Crystal record: Ba6Mg15Mn8 (Fm-3m)

The starting structure is that of Sr6Mg23 (Fm-3m), with the Mg on one of its sites replaced by Mn, and Sr replaced by Ba.

Method
VASP relaxed the atoms and the lattice in PBE, with PBE PAW potentials (Mg, Mn_pv, Ba_sv_GW), a 520 eV cutoff, Gaussian smearing of 0.1 eV and 3×3×3 k-points along the computed cell's own vectors. The spins are collinear and spin–orbit coupling is left out, so no moment has an orbital part. An atom's moment is the part within a sphere round it, so the atoms' moments needn't add up to the cell's. In a test, such moments on V to Ni lay typically 0.2 to 0.4 μB from measured ordered moments. In a test, a search of spin orders like the one below ended with antiparallel spins for three in four known antiferromagnets, and with parallel ones for seven in eight ferromagnets.

Computing times, on virtual CPUs of a shared Intel Xeon server
Method | k-points | Work | Runs | Total CPU time
PBE (VASP) | 3×3×3 | 1 cell of 29 atoms, relaxed | 5 | 9.7 h
A total includes any relaxation, mostly from another method's geometry, and further runs for band edges, spin states, other properties or references, whose cells and meshes can differ.

The PBE formation energy is against the pure elements, each relaxed by the same method, and has no fitted corrections. In a test on known compounds, such values lay typically 0.05 eV per atom from measured enthalpies, and over 0.18 in one case of ten.

Structure
The crystal is cubic (Fm-3m). Its 29-atom cell in fractional coordinates:
a, b, c = 10.338, 10.338, 10.338 Å; α, β, γ = 60°, 60°, 60°
Mg 0.5 0.5 0.5
Mg 0.5 0.5 0
Mg 0 0.5 0.5
Mg 0.5 0 0
Mg 0 0 0.5
Mg 0 0.5 0
Mg 0.5 0 0.5
Mg 0.6295 0.1115 0.6295
Mg 0.3705 0.3705 0.8885
Mg 0.8885 0.3705 0.3705
Mg 0.3705 0.3705 0.3705
Mg 0.1115 0.6295 0.6295
Mg 0.6295 0.6295 0.6295
Mg 0.6295 0.6295 0.1115
Mg 0.3705 0.8885 0.3705
Mn 0.8146 0.5562 0.8146
Mn 0.1854 0.1854 0.4438
Mn 0.4438 0.1854 0.1854
Mn 0.1854 0.1854 0.1854
Mn 0.5562 0.8146 0.8146
Mn 0.8146 0.8146 0.8146
Mn 0.8146 0.8146 0.5562
Mn 0.1854 0.4438 0.1854
Ba 0.2077 0.2077 0.7923
Ba 0.2077 0.7923 0.7923
Ba 0.7923 0.2077 0.2077
Ba 0.2077 0.7923 0.2077
Ba 0.7923 0.2077 0.7923
Ba 0.7923 0.7923 0.2077

Spin moments in μB, in the same order of atoms:
PBE: −0.02 −0.03 −0.03 −0.03 −0.03 −0.03 −0.03 −0.02 −0.02 −0.02 −0.02 −0.02 −0.02 −0.02 −0.02 3.55 3.55 3.55 3.55 3.55 3.55 3.55 3.55 0.03 0.03 0.03 0.03 0.03 0.03

Results
Property | Method and value
Net spin moment of the 29-atom cell | PBE gives 30.56 μB
Formation energy | PBE gives 0.161 eV/atom
Volume | PBE gives 26.94 Å³ per atom

In PBE the state given has parallel spins, and no gap or one of under 0.1 eV. Its spins started with sizes of 4 μB on Mn. The crystal was first relaxed from a start with parallel spins, and two other patterns of signs were then tried at that geometry. The first state is the one given. The nearest other had antiparallel spins that cancel, and lay 17 meV per atom of Mn above it. An order that wasn't tried may lie lower. The relaxation kept the symmetry of the atoms and their starting spins. Any distortions of under 0.02 Å were then averaged out.

As the formation energy is positive, the crystal is unstable against its elements in this method.